Relaxed structures: SrCu3Si2

In SrCu3Si2, one Si atom in 12 was replaced by Al, Ge or As. All runs used one cell of 36 atoms, in which the atoms and the lattice relaxed.

SrCu3Si2 (P63/mmc), relaxed in r2SCAN:
{"group": "P6_3/mmc", "cell": {"a": 4.03, "c": 14.378}, "sites": [["Cu", "2a", 0, 0, 0], ["Cu", "4f", "1/3", "2/3", 0.5736], ["Si", "4f", "1/3", "2/3", 0.098], ["Sr", "2b", 0, 0, 0.25]]}

SrCu3Si2 (P63/mmc), relaxed in HSE06:
{"group": "P6_3/mmc", "cell": {"a": 4.074, "c": 14.317}, "sites": [["Cu", "2a", 0, 0, 0], ["Cu", "4f", "1/3", "2/3", 0.5751], ["Si", "4f", "1/3", "2/3", 0.0979], ["Sr", "2b", 0, 0, 0.25]]}

SrCu3Si2 (P63/mmc), relaxed in HISS:
{"group": "P6_3/mmc", "cell": {"a": 4.065, "c": 14.284}, "sites": [["Cu", "2a", 0, 0, 0], ["Cu", "4f", "1/3", "2/3", 0.075], ["Si", "4f", "1/3", "2/3", 0.5974], ["Sr", "2b", 0, 0, 0.25]]}

Al substituting for Si in SrCu3Si2 (P63/mmc), 1 in 12, relaxed in r2SCAN:
{"group": "P31m", "cell": {"a": 6.996, "c": 14.424}, "sites": [["Al", "1a", 0, 0, 0.5879], ["Cu", "1a", 0, 0, 0.07], ["Cu", "1a", 0, 0, 0.4139], ["Cu", "2b", "1/3", "2/3", 0.0749], ["Cu", "2b", "1/3", "2/3", 0.4298], ["Cu", "3c", 0, 0.3312, 0.9282], ["Cu", "3c", 0, 0.3458, 0.5722], ["Cu", "3c", 0, 0.6639, 0.0008], ["Cu", "3c", 0, 0.6741, 0.4971], ["Si", "1a", 0, 0, 0.8989], ["Si", "2b", "1/3", "2/3", 0.6021], ["Si", "2b", "1/3", "2/3", 0.9044], ["Si", "3c", 0, 0.332, 0.4032], ["Si", "3c", 0, 0.3326, 0.0986], ["Sr", "3c", 0, 0.6623, 0.7525], ["Sr", "3c", 0, 0.6645, 0.2497]]}

Al substituting for Si in SrCu3Si2 (P63/mmc), 1 in 12, relaxed in PBEsol:
{"group": "P31m", "cell": {"a": 6.965, "c": 14.218}, "sites": [["Al", "1a", 0, 0, 0.4093], ["Cu", "1a", 0, 0, 0.5867], ["Cu", "1a", 0, 0, 0.9275], ["Cu", "2b", "1/3", "2/3", 0.5724], ["Cu", "2b", "1/3", "2/3", 0.9234], ["Cu", "3c", 0, 0.3266, 0.5028], ["Cu", "3c", 0, 0.3355, 0.9993], ["Cu", "3c", 0, 0.6551, 0.4263], ["Cu", "3c", 0, 0.6685, 0.0738], ["Si", "1a", 0, 0, 0.1013], ["Si", "2b", "1/3", "2/3", 0.0965], ["Si", "2b", "1/3", "2/3", 0.3976], ["Si", "3c", 0, 0.6673, 0.9007], ["Si", "3c", 0, 0.6677, 0.5977], ["Sr", "3c", 0, 0.3352, 0.7504], ["Sr", "3c", 0, 0.338, 0.2475]]}

Al substituting for Si in SrCu3Si2 (P63/mmc), 1 in 12, relaxed in HSE06:
{"group": "P31m", "cell": {"a": 7.068, "c": 14.403}, "sites": [["Al", "1a", 0, 0, 0.4133], ["Cu", "1a", 0, 0, 0.5878], ["Cu", "1a", 0, 0, 0.9286], ["Cu", "2b", "1/3", "2/3", 0.571], ["Cu", "2b", "1/3", "2/3", 0.9237], ["Cu", "3c", 0, 0.3262, 0.5036], ["Cu", "3c", 0, 0.3359, 0.9991], ["Cu", "3c", 0, 0.6537, 0.4269], ["Cu", "3c", 0, 0.6687, 0.0731], ["Si", "1a", 0, 0, 0.1009], ["Si", "2b", "1/3", "2/3", 0.0953], ["Si", "2b", "1/3", "2/3", 0.3966], ["Si", "3c", 0, 0.6675, 0.9015], ["Si", "3c", 0, 0.6682, 0.5969], ["Sr", "3c", 0, 0.3358, 0.7503], ["Sr", "3c", 0, 0.3375, 0.2473]]}

Al substituting for Si in SrCu3Si2 (P63/mmc), 1 in 12, relaxed in HISS:
{"group": "P31m", "cell": {"a": 7.054, "c": 14.37}, "sites": [["Al", "1a", 0, 0, 0.4151], ["Cu", "1a", 0, 0, 0.5882], ["Cu", "1a", 0, 0, 0.929], ["Cu", "2b", "1/3", "2/3", 0.5705], ["Cu", "2b", "1/3", "2/3", 0.9237], ["Cu", "3c", 0, 0.3266, 0.504], ["Cu", "3c", 0, 0.3358, 0.9991], ["Cu", "3c", 0, 0.6532, 0.427], ["Cu", "3c", 0, 0.6688, 0.0728], ["Si", "1a", 0, 0, 0.1006], ["Si", "2b", "1/3", "2/3", 0.0947], ["Si", "2b", "1/3", "2/3", 0.3967], ["Si", "3c", 0, 0.6675, 0.902], ["Si", "3c", 0, 0.6684, 0.5963], ["Sr", "3c", 0, 0.336, 0.7501], ["Sr", "3c", 0, 0.3373, 0.2473]]}

Ge substituting for Si in SrCu3Si2 (P63/mmc), 1 in 12, relaxed in r2SCAN:
{"group": "P31m", "cell": {"a": 6.988, "c": 14.404}, "sites": [["Cu", "1a", 0, 0, 0.0729], ["Cu", "1a", 0, 0, 0.4276], ["Cu", "2b", "1/3", "2/3", 0.0743], ["Cu", "2b", "1/3", "2/3", 0.4259], ["Cu", "3c", 0, 0.3325, 0.9267], ["Cu", "3c", 0, 0.337, 0.5715], ["Cu", "3c", 0, 0.6652, 0.4979], ["Cu", "3c", 0, 0.6657, 0.0003], ["Ge", "1a", 0, 0, 0.6064], ["Si", "1a", 0, 0, 0.9016], ["Si", "2b", "1/3", "2/3", 0.5975], ["Si", "2b", "1/3", "2/3", 0.9031], ["Si", "3c", 0, 0.3325, 0.4013], ["Si", "3c", 0, 0.3331, 0.098], ["Sr", "3c", 0, 0.663, 0.7511], ["Sr", "3c", 0, 0.6665, 0.2498]]}

Ge substituting for Si in SrCu3Si2 (P63/mmc), 1 in 12, relaxed in PBEsol:
{"group": "P31m", "cell": {"a": 6.956, "c": 14.202}, "sites": [["Cu", "1a", 0, 0, 0.0738], ["Cu", "1a", 0, 0, 0.4265], ["Cu", "2b", "1/3", "2/3", 0.0764], ["Cu", "2b", "1/3", "2/3", 0.4238], ["Cu", "3c", 0, 0.332, 0.9249], ["Cu", "3c", 0, 0.3365, 0.5732], ["Cu", "3c", 0, 0.665, 0.4981], ["Cu", "3c", 0, 0.6651, 0.0003], ["Ge", "1a", 0, 0, 0.608], ["Si", "1a", 0, 0, 0.8996], ["Si", "2b", "1/3", "2/3", 0.5982], ["Si", "2b", "1/3", "2/3", 0.9027], ["Si", "3c", 0, 0.3324, 0.4004], ["Si", "3c", 0, 0.3329, 0.0988], ["Sr", "3c", 0, 0.6619, 0.7511], ["Sr", "3c", 0, 0.6665, 0.2498]]}

Ge substituting for Si in SrCu3Si2 (P63/mmc), 1 in 12, relaxed in HSE06:
{"group": "P31m", "cell": {"a": 7.071, "c": 14.322}, "sites": [["Cu", "1a", 0, 0, 0.5751], ["Cu", "1a", 0, 0, 0.9258], ["Cu", "2b", "1/3", "2/3", 0.5757], ["Cu", "2b", "1/3", "2/3", 0.9239], ["Cu", "3c", 0, 0.3338, 0.5019], ["Cu", "3c", 0, 0.3345, 0.9997], ["Cu", "3c", 0, 0.6622, 0.4263], ["Cu", "3c", 0, 0.6677, 0.075], ["Ge", "1a", 0, 0, 0.3952], ["Si", "1a", 0, 0, 0.099], ["Si", "2b", "1/3", "2/3", 0.0965], ["Si", "2b", "1/3", "2/3", 0.4027], ["Si", "3c", 0, 0.6669, 0.9022], ["Si", "3c", 0, 0.6672, 0.5982], ["Sr", "3c", 0, 0.3334, 0.7501], ["Sr", "3c", 0, 0.3369, 0.249]]}

Ge substituting for Si in SrCu3Si2 (P63/mmc), 1 in 12, relaxed in HISS:
{"group": "P31m", "cell": {"a": 7.053, "c": 14.297}, "sites": [["Cu", "1a", 0, 0, 0.5746], ["Cu", "1a", 0, 0, 0.926], ["Cu", "2b", "1/3", "2/3", 0.5755], ["Cu", "2b", "1/3", "2/3", 0.9242], ["Cu", "3c", 0, 0.334, 0.5018], ["Cu", "3c", 0, 0.3344, 0.9997], ["Cu", "3c", 0, 0.6625, 0.4265], ["Cu", "3c", 0, 0.6676, 0.0748], ["Ge", "1a", 0, 0, 0.3956], ["Si", "1a", 0, 0, 0.0984], ["Si", "2b", "1/3", "2/3", 0.0961], ["Si", "2b", "1/3", "2/3", 0.4032], ["Si", "3c", 0, 0.6669, 0.9027], ["Si", "3c", 0, 0.6672, 0.5978], ["Sr", "3c", 0, 0.3334, 0.7501], ["Sr", "3c", 0, 0.3368, 0.249]]}

As substituting for Si in SrCu3Si2 (P63/mmc), 1 in 12, relaxed in r2SCAN:
{"group": "P31m", "cell": {"a": 6.985, "c": 14.441}, "sites": [["As", "1a", 0, 0, 0.3816], ["Cu", "1a", 0, 0, 0.5637], ["Cu", "1a", 0, 0, 0.9249], ["Cu", "2b", "1/3", "2/3", 0.5761], ["Cu", "2b", "1/3", "2/3", 0.926], ["Cu", "3c", 0, 0.3332, 0.9997], ["Cu", "3c", 0, 0.3461, 0.5041], ["Cu", "3c", 0, 0.6669, 0.0738], ["Cu", "3c", 0, 0.6715, 0.4295], ["Si", "1a", 0, 0, 0.0954], ["Si", "2b", "1/3", "2/3", 0.0972], ["Si", "2b", "1/3", "2/3", 0.4045], ["Si", "3c", 0, 0.6673, 0.9026], ["Si", "3c", 0, 0.6694, 0.6002], ["Sr", "3c", 0, 0.334, 0.7499], ["Sr", "3c", 0, 0.3391, 0.249]]}

As substituting for Si in SrCu3Si2 (P63/mmc), 1 in 12, relaxed in PBEsol:
{"group": "P31m", "cell": {"a": 6.953, "c": 14.221}, "sites": [["As", "1a", 0, 0, 0.6192], ["Cu", "1a", 0, 0, 0.0751], ["Cu", "1a", 0, 0, 0.4365], ["Cu", "2b", "1/3", "2/3", 0.0767], ["Cu", "2b", "1/3", "2/3", 0.4212], ["Cu", "3c", 0, 0.3279, 0.5724], ["Cu", "3c", 0, 0.3321, 0.9242], ["Cu", "3c", 0, 0.6539, 0.4965], ["Cu", "3c", 0, 0.6654, 0.0002], ["Si", "1a", 0, 0, 0.9014], ["Si", "2b", "1/3", "2/3", 0.5958], ["Si", "2b", "1/3", "2/3", 0.9029], ["Si", "3c", 0, 0.3305, 0.3992], ["Si", "3c", 0, 0.3326, 0.0982], ["Sr", "3c", 0, 0.659, 0.7508], ["Sr", "3c", 0, 0.6664, 0.2501]]}

As substituting for Si in SrCu3Si2 (P63/mmc), 1 in 12, relaxed in HSE06:
{"group": "P31m", "cell": {"a": 7.058, "c": 14.4}, "sites": [["As", "1a", 0, 0, 0.6169], ["Cu", "1a", 0, 0, 0.0777], ["Cu", "1a", 0, 0, 0.4331], ["Cu", "2b", "1/3", "2/3", 0.0751], ["Cu", "2b", "1/3", "2/3", 0.4244], ["Cu", "3c", 0, 0.3305, 0.5716], ["Cu", "3c", 0, 0.3337, 0.9244], ["Cu", "3c", 0, 0.6573, 0.4966], ["Cu", "3c", 0, 0.6677, 0.0002], ["Si", "1a", 0, 0, 0.9056], ["Si", "2b", "1/3", "2/3", 0.5964], ["Si", "2b", "1/3", "2/3", 0.9026], ["Si", "3c", 0, 0.3315, 0.3993], ["Si", "3c", 0, 0.3327, 0.097], ["Sr", "3c", 0, 0.6631, 0.7505], ["Sr", "3c", 0, 0.6666, 0.2504]]}

As substituting for Si in SrCu3Si2 (P63/mmc), 1 in 12, relaxed in HISS:
{"group": "P31m", "cell": {"a": 7.041, "c": 14.381}, "sites": [["As", "1a", 0, 0, 0.3821], ["Cu", "1a", 0, 0, 0.5651], ["Cu", "1a", 0, 0, 0.922], ["Cu", "2b", "1/3", "2/3", 0.5752], ["Cu", "2b", "1/3", "2/3", 0.9255], ["Cu", "3c", 0, 0.3321, 0.9998], ["Cu", "3c", 0, 0.3436, 0.5034], ["Cu", "3c", 0, 0.6662, 0.0754], ["Cu", "3c", 0, 0.6707, 0.429], ["Si", "1a", 0, 0, 0.0933], ["Si", "2b", "1/3", "2/3", 0.0973], ["Si", "2b", "1/3", "2/3", 0.4043], ["Si", "3c", 0, 0.6674, 0.9036], ["Si", "3c", 0, 0.6687, 0.6005], ["Sr", "3c", 0, 0.3338, 0.7497], ["Sr", "3c", 0, 0.3372, 0.2496]]}
